HfTiGe (R3m)

HfTiGe was built from HfTiC (R3m; itself made from Ti2C by substitution) by replacing C by Ge.

Structure relaxed by PBEsol in a DFT program. Relaxed separately: the machine-learned potential PET-OMat-S.

Computing times, on virtual CPUs of a shared Intel Xeon (Granite Rapids) server
Method | k-points | One run
PBEsol | 12×12×12 | 1.9 min on 1 CPU
r2SCAN+D3(BJ) | 12×12×12 | 90 s on 1 CPU
PET-OMat-S | n/a | under 1 s on 1 CPU
One run is the wall time to compute the 3-atom cell from scratch, at fixed geometry with those k-points, plus any analysis of its bands, orbitals and charges, which differs between methods.

A machine-learned potential finds that this structure, once disturbed, distorts and gains at least 257 meV per atom. The density of states is a broadened average over interpolated bands, and can be 20% or more from the value at the Fermi level itself. The Fermi velocity is from interpolated bands, which at times puts it 10 to 20% too low.

Property | Method and value
Formation energy (eV/atom) | PBEsol gives −0.199, PET-OMat-S gives −0.144
Volume per atom (Å³) | PBEsol gives 19.24, PET-OMat-S gives 19.99
Density of states at E_F (states/eV per atom) | PBEsol gives 0.50
Mean Fermi velocity (10⁵ m/s) | PBEsol gives 2.3

It has no band gap in PBEsol, and the states at the Fermi level are mainly Ti d and Hf d.

At 0 K, PET-OMat-S finds almost no stiffness against one strain.

The crystal is trigonal (R3m). Its primitive cell in extended XYZ format, in Å:
3
Lattice="-3.6458 0 0 1.8229 -3.1574 0 1.8229 1.0525 5.0138" pbc="T T T"
Ge -1.823 -1.052 2.409
Ti 0 -2.105 1.105
Hf 0 0 4.007